Relaxed structures: PTaC2

Sheets with different numbers of (0001) layers were taken from layered PTaC2, stacked as in the bulk. Indices refer to the conventional cell of the ordered crystal (P3m1). Each sheet stands free in vacuum, and its atoms and in-plane lattice relaxed.

PTaC2 (P3m1), relaxed in PBE+D3(BJ) (GPAW):
{"group": "P3m1", "cell": {"a": 3.133, "c": 12.505}, "sites": [["C", "1a", 0, 0, 0.2411], ["C", "1b", "1/3", "2/3", 0.7963], ["C", "1c", "2/3", "1/3", 0.4756], ["C", "1c", "2/3", "1/3", 0.9859], ["P", "1b", "1/3", "2/3", 0.9444], ["P", "1c", "2/3", "1/3", 0.7309], ["Ta", "1a", 0, 0, 0.4086], ["Ta", "1c", "2/3", "1/3", 0.1691]]}

A sheet of PTaC2 (P3m1), 1 layer, relaxed in PBE+D3(BJ) (GPAW):
8
Lattice="3.1338 0 0 -1.5669 2.714 0 0 0 22.3364" pbc="T T F"
P 0 1.809 6.516
C 0 0 7.332
P 0 0 9.19
C 0 1.809 9.706
Ta 0 1.809 12.001
C 1.567 0.905 12.908
Ta 1.567 0.905 15.012
C 0 1.809 15.832

A sheet of PTaC2 (P3m1), 2 layers, relaxed in PBE+D3(BJ) (GPAW):
16
Lattice="3.1319 0 0 -1.5659 2.7123 0 0 0 35.8093" pbc="T T F"
P 0 1.808 6.97
C 0 0 7.786
P 0 0 9.644
C 0 1.808 10.161
Ta 0 1.808 12.455
C 1.566 0.904 13.361
Ta 1.566 0.904 15.459
C 0 1.808 16.295
P 0 1.808 19.529
C 0 0 20.35
P 0 0 22.204
C 0 1.808 22.728
Ta 0 1.808 25.021
C 1.566 0.904 25.928
Ta 1.566 0.904 28.033
C 0 1.808 28.854
